Relaxed structures: Cd5HgSe2Te4

In Cd5HgSe2Te4, one Se atom in 6 (site 2 of 2) was replaced by Cl, I or Bi. All runs used one cell of 36 atoms, in which the atoms and the lattice relaxed.

Cl substituting for Se (site 2 of 2) in Cd5HgSe2Te4 (P3m1), 1 in 6, spin-polarized, relaxed in PBE (VASP):
{"group": "P31m", "cell": {"a": 8.004, "c": 22.51}, "sites": [["Cd", "1a", 0, 0, 0.1721], ["Cd", "1a", 0, 0, 0.8377], ["Cd", "2b", "1/3", "2/3", 0.1712], ["Cd", "2b", "1/3", "2/3", 0.8413], ["Cd", "3c", 0, 0.6425, 0.9993], ["Cd", "3c", 0, 0.666, 0.3234], ["Cd", "3c", 0, 0.6681, 0.6686], ["Cl", "1a", 0, 0, 0.9596], ["Hg", "1a", 0, 0, 0.4949], ["Hg", "2b", "1/3", "2/3", 0.4968], ["Se", "1a", 0, 0, 0.2909], ["Se", "2b", "1/3", "2/3", 0.2903], ["Se", "2b", "1/3", "2/3", 0.961], ["Te", "1a", 0, 0, 0.6242], ["Te", "2b", "1/3", "2/3", 0.6256], ["Te", "3c", 0, 0.6658, 0.4517], ["Te", "3c", 0, 0.666, 0.7975], ["Te", "3c", 0, 0.6682, 0.1255]]}

I substituting for Se (site 2 of 2) in Cd5HgSe2Te4 (P3m1), 1 in 6, relaxed in PBE (VASP):
{"group": "P31m", "cell": {"a": 8.045, "c": 22.566}, "sites": [["Cd", "1a", 0, 0, 0.1718], ["Cd", "1a", 0, 0, 0.8262], ["Cd", "2b", "1/3", "2/3", 0.1752], ["Cd", "2b", "1/3", "2/3", 0.8402], ["Cd", "3c", 0, 0.624, 0.0037], ["Cd", "3c", 0, 0.6642, 0.6657], ["Cd", "3c", 0, 0.6682, 0.3238], ["Hg", "1a", 0, 0, 0.4962], ["Hg", "2b", "1/3", "2/3", 0.4931], ["I", "1a", 0, 0, 0.9626], ["Se", "1a", 0, 0, 0.2905], ["Se", "2b", "1/3", "2/3", 0.2932], ["Se", "2b", "1/3", "2/3", 0.9608], ["Te", "1a", 0, 0, 0.6253], ["Te", "2b", "1/3", "2/3", 0.6228], ["Te", "3c", 0, 0.6612, 0.795], ["Te", "3c", 0, 0.6642, 0.1285], ["Te", "3c", 0, 0.6683, 0.4522]]}

Bi substituting for Se (site 2 of 2) in Cd5HgSe2Te4 (P3m1), 1 in 6, spin-polarized, relaxed in PBE (VASP):
{"group": "P31m", "cell": {"a": 7.988, "c": 22.589}, "sites": [["Bi", "1a", 0, 0, 0.963], ["Cd", "1a", 0, 0, 0.1689], ["Cd", "1a", 0, 0, 0.8339], ["Cd", "2b", "1/3", "2/3", 0.1726], ["Cd", "2b", "1/3", "2/3", 0.8439], ["Cd", "3c", 0, 0.652, 0.998], ["Cd", "3c", 0, 0.6632, 0.6685], ["Cd", "3c", 0, 0.6685, 0.3235], ["Hg", "1a", 0, 0, 0.4995], ["Hg", "2b", "1/3", "2/3", 0.4953], ["Se", "1a", 0, 0, 0.2892], ["Se", "2b", "1/3", "2/3", 0.292], ["Se", "2b", "1/3", "2/3", 0.9626], ["Te", "1a", 0, 0, 0.6261], ["Te", "2b", "1/3", "2/3", 0.6229], ["Te", "3c", 0, 0.6609, 0.7953], ["Te", "3c", 0, 0.6633, 0.1269], ["Te", "3c", 0, 0.6689, 0.4514]]}
